Relaxed structures: GeSi2C2Sn

In GeSi2C2Sn at 3 GPa, every Ge atom was replaced by Nb or Pb. Each began in the structure of GeSi2C2Sn, and the atoms and the lattice relaxed at 3 GPa within its symmetry.

GeSi2C2Sn (Imm2), at 3 GPa, relaxed in LDA (SIESTA):
{"group": "Imm2", "cell": {"a": 3.172, "b": 3.52, "c": 15.615}, "sites": [["C", "2a", 0, 0, 0.3188], ["C", "2a", 0, 0, 0.6933], ["Ge", "2a", 0, 0, 0.9802], ["Si", "2b", 0, 0.5, 0.2588], ["Si", "2b", 0, 0.5, 0.8848], ["Sn", "2b", 0, 0.5, 0.614]]}

NbSi2C2Sn (Imm2), at 3 GPa, relaxed in r2SCAN (VASP):
{"group": "Imm2", "cell": {"a": 3.002, "b": 3.06, "c": 18.932}, "sites": [["C", "2b", 0, 0.5, 0.3135], ["C", "2b", 0, 0.5, 0.6996], ["Nb", "2b", 0, 0.5, 0.9892], ["Si", "2a", 0, 0, 0.2554], ["Si", "2a", 0, 0, 0.8724], ["Sn", "2a", 0, 0, 0.6199]]}

NbSi2C2Sn (Imm2), at 3 GPa, relaxed in PBEsol (VASP):
{"group": "Imm2", "cell": {"a": 2.989, "b": 3.029, "c": 18.935}, "sites": [["C", "2a", 0, 0, 0.314], ["C", "2a", 0, 0, 0.699], ["Nb", "2a", 0, 0, 0.9895], ["Si", "2b", 0, 0.5, 0.2555], ["Si", "2b", 0, 0.5, 0.8733], ["Sn", "2b", 0, 0.5, 0.6187]]}

NbSi2C2Sn (Imm2), at 3 GPa, relaxed in LDA (SIESTA):
{"group": "Imm2", "cell": {"a": 2.981, "b": 3.027, "c": 18.846}, "sites": [["C", "2a", 0, 0, 0.314], ["C", "2a", 0, 0, 0.6988], ["Nb", "2a", 0, 0, 0.9894], ["Si", "2b", 0, 0.5, 0.2555], ["Si", "2b", 0, 0.5, 0.8735], ["Sn", "2b", 0, 0.5, 0.6188]]}

PbSi2C2Sn (Imm2), at 3 GPa, relaxed in r2SCAN (VASP):
{"group": "Imm2", "cell": {"a": 3.073, "b": 3.234, "c": 21.148}, "sites": [["C", "2b", 0, 0.5, 0.3099], ["C", "2b", 0, 0.5, 0.7113], ["Pb", "2b", 0, 0.5, 0.97], ["Si", "2a", 0, 0, 0.2582], ["Si", "2a", 0, 0, 0.8588], ["Sn", "2a", 0, 0, 0.6418]]}

PbSi2C2Sn (Imm2), at 3 GPa, relaxed in PBEsol (VASP):
{"group": "Imm2", "cell": {"a": 3.068, "b": 3.214, "c": 20.794}, "sites": [["C", "2b", 0, 0.5, 0.3099], ["C", "2b", 0, 0.5, 0.7094], ["Pb", "2b", 0, 0.5, 0.9739], ["Si", "2a", 0, 0, 0.2576], ["Si", "2a", 0, 0, 0.8601], ["Sn", "2a", 0, 0, 0.6391]]}

PbSi2C2Sn (Imm2), at 3 GPa, relaxed in LDA (SIESTA):
{"group": "Imm2", "cell": {"a": 3.061, "b": 3.206, "c": 20.703}, "sites": [["C", "2b", 0, 0.5, 0.3099], ["C", "2b", 0, 0.5, 0.709], ["Pb", "2b", 0, 0.5, 0.9745], ["Si", "2a", 0, 0, 0.2576], ["Si", "2a", 0, 0, 0.8604], ["Sn", "2a", 0, 0, 0.6387]]}
